Computed properties of NaBaCePO6 (F-43m)

NaBaCePO6 was derived from NaBaCeSbO6 (F-43m) by replacing Sb by P.

Method
GPAW relaxed the cell in PBEsol, with GPAW's PBE PAW data sets, plane waves to 800 eV, Gaussian smearing of 0.02 eV. A copy was also relaxed with the machine-learned potential MACE-MPA-0.

Computing times, on virtual CPUs of a shared server
Method | k-points | Work | Runs | Total CPU time
PBEsol (GPAW) | 6×6×6 | 6 cells of 10 atoms, relaxed | 51 | 2.8 h
MACE-MPA-0 | n/a | 6 cells of 10 atoms, relaxed, some with phonons and elastic constants | 67 | 0.8 min
This crystal was computed as one of a series. A total includes any relaxation, mostly from another method's geometry, and further runs for band edges, spin states, other properties or references, whose cells and meshes can differ.

The formation energy's elemental references include orthorhombic P.

Structure
{"space_group": "F-43m (No. 216)", "abc_angstrom": [7.941, 7.941, 7.941], "angles": [90, 90, 90], "sites": [["O", "24f", 0, 0, 0.2807], ["Na", "4d", 0.25, 0.25, 0.75], ["P", "4b", 0, 0, 0.5], ["Ba", "4c", 0.25, 0.25, 0.25], ["Ce", "4a", 0, 0, 0]]}

Ce has 6 O at 2.23 Å; P has 6 O at 1.74 Å.

Properties
Method | Band gap (eV) | Formation energy (eV/atom) | Volume per atom (Å³) | Bulk modulus (GPa)
PBEsol | 1.39 | −2.583 | 12.52 | n/a
MACE-MPA-0 | n/a | −2.628 | 12.97 | 134

In PBEsol the gap is direct; the valence edge is mainly O p; the conduction edge is mainly Ce f.

Stability
At 0 K, MACE-MPA-0 finds no imaginary vibration in a supercell of 80 atoms.